Relaxed structures: Ca2Ta2O7

In Ca2Ta2O7, every Ca atom was replaced by Mg, Cd or Pb. Each began in the structure of Ca2Ta2O7, and the atoms and the lattice relaxed within its symmetry.

Ca2Ta2O7 (C2/m), relaxed in HSE06 (VASP):
{"group": "C2/m", "cell": {"a": 6.684, "b": 9.772, "c": 5.544, "beta": 100.69}, "sites": [["Ca", "4g", 0, 0.3125, 0], ["O", "2c", 0, 0, 0.5], ["O", "4i", 0.0651, 0.5, 0.2952], ["O", "8j", 0.2249, 0.1573, 0.2043], ["Ta", "4i", 0.2449, 0.5, 0.6112]]}

Ca2Ta2O7 (C2/m), relaxed in PBEsol (VASP):
{"group": "C2/m", "cell": {"a": 6.676, "b": 9.704, "c": 5.517, "beta": 100.54}, "sites": [["Ca", "4g", 0, 0.3126, 0], ["O", "2c", 0, 0, 0.5], ["O", "4i", 0.0643, 0.5, 0.2921], ["O", "8j", 0.2253, 0.1593, 0.2032], ["Ta", "4i", 0.2437, 0.5, 0.611]]}

Ca2Ta2O7 (C2/m), relaxed in r2SCAN (VASP):
{"group": "C2/m", "cell": {"a": 6.723, "b": 9.728, "c": 5.529, "beta": 100.66}, "sites": [["Ca", "4g", 0, 0.3125, 0], ["O", "2c", 0, 0, 0.5], ["O", "4i", 0.0653, 0.5, 0.2929], ["O", "8j", 0.2263, 0.1589, 0.2056], ["Ta", "4i", 0.245, 0.5, 0.6092]]}

Ca2Ta2O7 (C2/m), relaxed in SG4 (VASP):
{"group": "C2/m", "cell": {"a": 6.67, "b": 9.742, "c": 5.527, "beta": 100.52}, "sites": [["Ca", "4g", 0, 0.3127, 0], ["O", "2c", 0, 0, 0.5], ["O", "4i", 0.0645, 0.5, 0.2928], ["O", "8j", 0.225, 0.1586, 0.2027], ["Ta", "4i", 0.2436, 0.5, 0.6117]]}

Mg2Ta2O7 (C2/m), relaxed in HSE06 (VASP):
{"group": "C2/m", "cell": {"a": 6.522, "b": 8.808, "c": 5.303, "beta": 101.31}, "sites": [["Mg", "4g", 0, 0.3134, 0], ["O", "2c", 0, 0, 0.5], ["O", "4i", 0.0604, 0.5, 0.2754], ["O", "8j", 0.22, 0.1746, 0.1956], ["Ta", "4i", 0.2444, 0.5, 0.6133]]}

Mg2Ta2O7 (C2/m), relaxed in SG4 (VASP):
{"group": "C2/m", "cell": {"a": 6.522, "b": 8.796, "c": 5.3, "beta": 100.95}, "sites": [["Mg", "4g", 0, 0.3133, 0], ["O", "2c", 0, 0, 0.5], ["O", "4i", 0.0612, 0.5, 0.2733], ["O", "8j", 0.2215, 0.1758, 0.1961], ["Ta", "4i", 0.2429, 0.5, 0.6122]]}

Cd2Ta2O7 (C2/m), relaxed in HSE06 (VASP):
{"group": "C2/m", "cell": {"a": 6.689, "b": 9.541, "c": 5.497, "beta": 100.23}, "sites": [["Cd", "4g", 0, 0.309, 0], ["O", "2c", 0, 0, 0.5], ["O", "4i", 0.0663, 0.5, 0.294], ["O", "8j", 0.2289, 0.1622, 0.2071], ["Ta", "4i", 0.2449, 0.5, 0.6082]]}

Cd2Ta2O7 (C2/m), relaxed in PBEsol (VASP):
{"group": "C2/m", "cell": {"a": 6.714, "b": 9.402, "c": 5.48, "beta": 100.06}, "sites": [["Cd", "4g", 0, 0.3085, 0], ["O", "2c", 0, 0, 0.5], ["O", "4i", 0.0648, 0.5, 0.2907], ["O", "8j", 0.2311, 0.1658, 0.2098], ["Ta", "4i", 0.2441, 0.5, 0.605]]}

Cd2Ta2O7 (C2/m), relaxed in SG4 (VASP):
{"group": "C2/m", "cell": {"a": 6.697, "b": 9.467, "c": 5.489, "beta": 99.98}, "sites": [["Cd", "4g", 0, 0.309, 0], ["O", "2c", 0, 0, 0.5], ["O", "4i", 0.0656, 0.5, 0.2918], ["O", "8j", 0.2303, 0.1645, 0.2083], ["Ta", "4i", 0.244, 0.5, 0.6067]]}

Pb2Ta2O7 (C2/m), relaxed in PBEsol (VASP):
{"group": "C2/m", "cell": {"a": 6.628, "b": 10.298, "c": 5.947, "beta": 102.28}, "sites": [["O", "2c", 0, 0, 0.5], ["O", "4i", 0.0606, 0.5, 0.313], ["O", "8j", 0.2135, 0.1509, 0.2122], ["Pb", "4g", 0, 0.315, 0], ["Ta", "4i", 0.2468, 0.5, 0.6126]]}

Pb2Ta2O7 (C2/m), relaxed in r2SCAN (VASP):
{"group": "C2/m", "cell": {"a": 6.662, "b": 10.338, "c": 5.969, "beta": 102.63}, "sites": [["O", "2c", 0, 0, 0.5], ["O", "4i", 0.0611, 0.5, 0.3147], ["O", "8j", 0.2133, 0.1503, 0.2136], ["Pb", "4g", 0, 0.3147, 0], ["Ta", "4i", 0.2483, 0.5, 0.6119]]}

Pb2Ta2O7 (C2/m), relaxed in SG4 (VASP):
{"group": "C2/m", "cell": {"a": 6.622, "b": 10.309, "c": 5.964, "beta": 102.15}, "sites": [["O", "2c", 0, 0, 0.5], ["O", "4i", 0.061, 0.5, 0.3137], ["O", "8j", 0.2132, 0.1506, 0.2124], ["Pb", "4g", 0, 0.3151, 0], ["Ta", "4i", 0.2465, 0.5, 0.6129]]}

Cd2Ta2O7 (C2/m), held on the lattice of Ca2Ta2O7, relaxed in HSE06 (VASP):
{"group": "C2/m", "cell": {"a": 6.683, "b": 9.772, "c": 5.544, "beta": 100.68}, "sites": [["Cd", "4g", 0, 0.3096, 0], ["O", "2c", 0, 0, 0.5], ["O", "4i", 0.067, 0.5, 0.2977], ["O", "8j", 0.2274, 0.1585, 0.2023], ["Ta", "4i", 0.246, 0.5, 0.6126]]}

Cd2Ta2O7 (C2/m), held on the lattice of Ca2Ta2O7, relaxed in PBEsol (VASP):
{"group": "C2/m", "cell": {"a": 6.676, "b": 9.706, "c": 5.517, "beta": 100.55}, "sites": [["Cd", "4g", 0, 0.3102, 0], ["O", "2c", 0, 0, 0.5], ["O", "4i", 0.0662, 0.5, 0.2945], ["O", "8j", 0.228, 0.1607, 0.2023], ["Ta", "4i", 0.2453, 0.5, 0.612]]}

Cd2Ta2O7 (C2/m), held on the lattice of Ca2Ta2O7, relaxed in r2SCAN (VASP):
{"group": "C2/m", "cell": {"a": 6.724, "b": 9.729, "c": 5.528, "beta": 100.67}, "sites": [["Cd", "4g", 0, 0.3104, 0], ["O", "2c", 0, 0, 0.5], ["O", "4i", 0.0668, 0.5, 0.295], ["O", "8j", 0.2281, 0.16, 0.2034], ["Ta", "4i", 0.2464, 0.5, 0.6108]]}

Cd2Ta2O7 (C2/m), held on the lattice of Ca2Ta2O7, relaxed in SG4 (VASP):
{"group": "C2/m", "cell": {"a": 6.67, "b": 9.742, "c": 5.526, "beta": 100.52}, "sites": [["Cd", "4g", 0, 0.3104, 0], ["O", "2c", 0, 0, 0.5], ["O", "4i", 0.0666, 0.5, 0.2955], ["O", "8j", 0.2278, 0.1601, 0.2017], ["Ta", "4i", 0.2452, 0.5, 0.6128]]}
